Relaxed structures: Ti6Ir7Al16

In Ti6Ir7Al16, one Al atom in 16 (13-fold site) was replaced by Ni, As or Hg. All runs used one cell of 29 atoms, in which the atoms and the lattice relaxed.

Ni substituting for Al (13-fold site) in Ti6Ir7Al16 (Fm-3m), 1 in 16, relaxed in r2SCAN:
{"group": "R3m", "cell": {"a": 8.527, "c": 20.793}, "sites": [["Al", "3a", 0, 0, 0.341], ["Al", "3a", 0, 0, 0.6579], ["Al", "3a", 0, 0, 0.8826], ["Al", "9b", 0.0162, 0.5081, 0.6269], ["Al", "9b", 0.0972, 0.5486, 0.8849], ["Al", "9b", 0.1727, 0.3455, 0.7074], ["Al", "9b", 0.2115, 0.423, 0.4467], ["Ir", "3a", 0, 0, 0.0063], ["Ir", "9b", 0.0044, 0.5022, 0.4999], ["Ir", "9b", 0.167, 0.334, 0.3319], ["Ni", "3a", 0, 0, 0.1267], ["Ti", "9b", 0.0985, 0.5492, 0.2252], ["Ti", "9b", 0.2113, 0.4227, 0.1057]]}

Ni substituting for Al (13-fold site) in Ti6Ir7Al16 (Fm-3m), 1 in 16, relaxed in PBEsol:
{"group": "R3m", "cell": {"a": 8.506, "c": 20.744}, "sites": [["Al", "3a", 0, 0, 0.3421], ["Al", "3a", 0, 0, 0.6574], ["Al", "3a", 0, 0, 0.8826], ["Al", "9b", 0.0164, 0.5082, 0.6268], ["Al", "9b", 0.0959, 0.548, 0.8846], ["Al", "9b", 0.173, 0.3459, 0.7075], ["Al", "9b", 0.2107, 0.4215, 0.4468], ["Ir", "3a", 0, 0, 0.0063], ["Ir", "9b", 0.0044, 0.5022, 0.4999], ["Ir", "9b", 0.1669, 0.3338, 0.3318], ["Ni", "3a", 0, 0, 0.1268], ["Ti", "9b", 0.0976, 0.5488, 0.2253], ["Ti", "9b", 0.21, 0.42, 0.1056]]}

Ni substituting for Al (13-fold site) in Ti6Ir7Al16 (Fm-3m), 1 in 16, relaxed in HSE06:
{"group": "R3m", "cell": {"a": 8.515, "c": 20.763}, "sites": [["Al", "3a", 0, 0, 0.3412], ["Al", "3a", 0, 0, 0.6575], ["Al", "3a", 0, 0, 0.8825], ["Al", "9b", 0.0161, 0.508, 0.6268], ["Al", "9b", 0.0944, 0.5472, 0.8848], ["Al", "9b", 0.1724, 0.3448, 0.7072], ["Al", "9b", 0.2112, 0.4225, 0.447], ["Ir", "3a", 0, 0, 0.0063], ["Ir", "9b", 0.0027, 0.5014, 0.4997], ["Ir", "9b", 0.167, 0.3339, 0.332], ["Ni", "3a", 0, 0, 0.1264], ["Ti", "9b", 0.1021, 0.551, 0.2243], ["Ti", "9b", 0.2153, 0.4306, 0.1071]]}

As substituting for Al (13-fold site) in Ti6Ir7Al16 (Fm-3m), 1 in 16, relaxed in r2SCAN:
{"group": "R3m", "cell": {"a": 8.552, "c": 20.944}, "sites": [["Al", "3a", 0, 0, 0.341], ["Al", "3a", 0, 0, 0.6568], ["Al", "3a", 0, 0, 0.8807], ["Al", "9b", 0.0132, 0.5066, 0.6266], ["Al", "9b", 0.083, 0.5415, 0.8873], ["Al", "9b", 0.1697, 0.3393, 0.7047], ["Al", "9b", 0.2114, 0.4229, 0.4477], ["As", "3a", 0, 0, 0.1222], ["Ir", "3a", 0, 0, 0.003], ["Ir", "9b", 0, 0.5, 0.0007], ["Ir", "9b", 0.1684, 0.3369, 0.8327], ["Ti", "9b", 0.1002, 0.5501, 0.2245], ["Ti", "9b", 0.2179, 0.4359, 0.1079]]}

As substituting for Al (13-fold site) in Ti6Ir7Al16 (Fm-3m), 1 in 16, relaxed in PBEsol:
{"group": "R3m", "cell": {"a": 8.528, "c": 20.906}, "sites": [["Al", "3a", 0, 0, 0.1193], ["Al", "3a", 0, 0, 0.3436], ["Al", "3a", 0, 0, 0.6586], ["Al", "9b", 0.0067, 0.5034, 0.6285], ["Al", "9b", 0.0887, 0.5443, 0.8856], ["Al", "9b", 0.1733, 0.3467, 0.7067], ["Al", "9b", 0.2081, 0.4162, 0.4461], ["As", "3a", 0, 0, 0.8781], ["Ir", "3a", 0, 0, 0.9973], ["Ir", "9b", 0.0026, 0.5013, 0.5004], ["Ir", "9b", 0.1667, 0.3334, 0.3326], ["Ti", "9b", 0.1011, 0.5505, 0.2258], ["Ti", "9b", 0.216, 0.4321, 0.1087]]}

As substituting for Al (13-fold site) in Ti6Ir7Al16 (Fm-3m), 1 in 16, relaxed in HSE06:
{"group": "R3m", "cell": {"a": 8.533, "c": 20.907}, "sites": [["Al", "3a", 0, 0, 0.1194], ["Al", "3a", 0, 0, 0.3436], ["Al", "3a", 0, 0, 0.6584], ["Al", "9b", 0.0056, 0.5028, 0.6285], ["Al", "9b", 0.0885, 0.5442, 0.8854], ["Al", "9b", 0.1732, 0.3463, 0.7068], ["Al", "9b", 0.2079, 0.4158, 0.4461], ["As", "3a", 0, 0, 0.8773], ["Ir", "3a", 0, 0, 0.9962], ["Ir", "9b", 0.0001, 0.5, 0.9994], ["Ir", "9b", 0.0046, 0.5023, 0.5008], ["Ti", "9b", 0.1045, 0.5523, 0.2248], ["Ti", "9b", 0.2186, 0.4371, 0.1098]]}

Hg substituting for Al (13-fold site) in Ti6Ir7Al16 (Fm-3m), 1 in 16, relaxed in r2SCAN:
{"group": "R3m", "cell": {"a": 8.567, "c": 21.138}, "sites": [["Al", "3a", 0, 0, 0.122], ["Al", "3a", 0, 0, 0.3429], ["Al", "3a", 0, 0, 0.6569], ["Al", "9b", 0.011, 0.5055, 0.6277], ["Al", "9b", 0.088, 0.544, 0.8866], ["Al", "9b", 0.1719, 0.3438, 0.7069], ["Al", "9b", 0.2106, 0.4213, 0.4465], ["Hg", "3a", 0, 0, 0.8819], ["Ir", "3a", 0, 0, 0.0074], ["Ir", "9b", 0.1667, 0.3335, 0.333], ["Ir", "9b", 0.1716, 0.3433, 0.8311], ["Ti", "9b", 0.1003, 0.5501, 0.224], ["Ti", "9b", 0.2145, 0.429, 0.1073]]}

Hg substituting for Al (13-fold site) in Ti6Ir7Al16 (Fm-3m), 1 in 16, relaxed in PBEsol:
{"group": "R3m", "cell": {"a": 8.543, "c": 21.082}, "sites": [["Al", "3a", 0, 0, 0.1221], ["Al", "3a", 0, 0, 0.3433], ["Al", "3a", 0, 0, 0.6563], ["Al", "9b", 0.0123, 0.5061, 0.6274], ["Al", "9b", 0.0869, 0.5435, 0.8865], ["Al", "9b", 0.1719, 0.3438, 0.7068], ["Al", "9b", 0.2101, 0.4202, 0.4467], ["Hg", "3a", 0, 0, 0.8819], ["Ir", "3a", 0, 0, 0.0075], ["Ir", "9b", 0.1667, 0.3335, 0.3331], ["Ir", "9b", 0.1714, 0.3428, 0.8312], ["Ti", "9b", 0.0988, 0.5494, 0.2242], ["Ti", "9b", 0.2136, 0.4271, 0.107]]}

Hg substituting for Al (13-fold site) in Ti6Ir7Al16 (Fm-3m), 1 in 16, relaxed in HSE06:
{"group": "R3m", "cell": {"a": 8.554, "c": 21.104}, "sites": [["Al", "3a", 0, 0, 0.1219], ["Al", "3a", 0, 0, 0.3431], ["Al", "3a", 0, 0, 0.6565], ["Al", "9b", 0.0104, 0.5052, 0.6275], ["Al", "9b", 0.0868, 0.5434, 0.8865], ["Al", "9b", 0.1717, 0.3435, 0.7069], ["Al", "9b", 0.2098, 0.4196, 0.4466], ["Hg", "3a", 0, 0, 0.8817], ["Ir", "3a", 0, 0, 0.0072], ["Ir", "9b", 0.1667, 0.3334, 0.3331], ["Ir", "9b", 0.1716, 0.3432, 0.8311], ["Ti", "9b", 0.1044, 0.5522, 0.2231], ["Ti", "9b", 0.2168, 0.4336, 0.1084]]}
